Computed properties of In2AlSbAs2 (Imm2)

In2AlSbAs2 was modelled from In2AlPAs2 (Imm2; itself made from InAs by substitution) by replacing P by Sb.

The geometry is from PBE (420 eV cutoff) under symmetry constraints. Single-point runs followed with r2SCAN+D3(BJ)-ATM+SOC. Values from the machine-learned potential PET-MAD-S 1.6 follow a separate relaxation.

Computing times, on virtual CPUs of a shared Intel Xeon (Granite Rapids) server
Method | k-points | One run
PBE | 7×7×7 | 1.9 min on 1 CPU
r2SCAN+D3(BJ)-ATM+SOC | 7×7×7 | 7.8 min on 2 CPUs
PET-MAD-S 1.6 | n/a | under 1 s on 1 CPU
One run is the wall time to compute the 6-atom cell from scratch, at fixed geometry with those k-points, plus any analysis of its bands, orbitals and charges, which differs between methods.

Property | Method and value
Band gap (eV) | PBE gives 0.00, r2SCAN+D3(BJ)-ATM+SOC gives 0.13
Formation energy (eV/atom) | PBE gives −0.225, PET-MAD-S 1.6 gives −0.349
Volume per atom (Å³) | PBE gives 29.62, PET-MAD-S 1.6 gives 28.62
Bulk modulus (GPa) | PBE gives 49, PET-MAD-S 1.6 gives 54
Shear modulus (GPa) | PBE gives 26, PET-MAD-S 1.6 gives 26
Highest TO phonon at Γ (cm⁻¹) | PBE gives 318, PET-MAD-S 1.6 gives 330

It has no band gap in PBE.

At 0 K, PBE finds no imaginary vibration at the zone centre.

The crystal is orthorhombic (Imm2). Its primitive cell in fractional coordinates:
a, b, c = 4.39, 4.356, 9.796 Å; α, β, γ = 102.85°, 77.05°, 90°
Al 0.9244 0.5756 0.1512
Sb 0.3419 0.6581 0.3162
As 0.9955 0.0045 0.0089
As 0.663 0.337 0.6739
In 0.2458 0.2542 0.5085
In 0.5793 0.9207 0.8413

Al has 2 As at 2.55 and 2 Sb at 2.68 Å.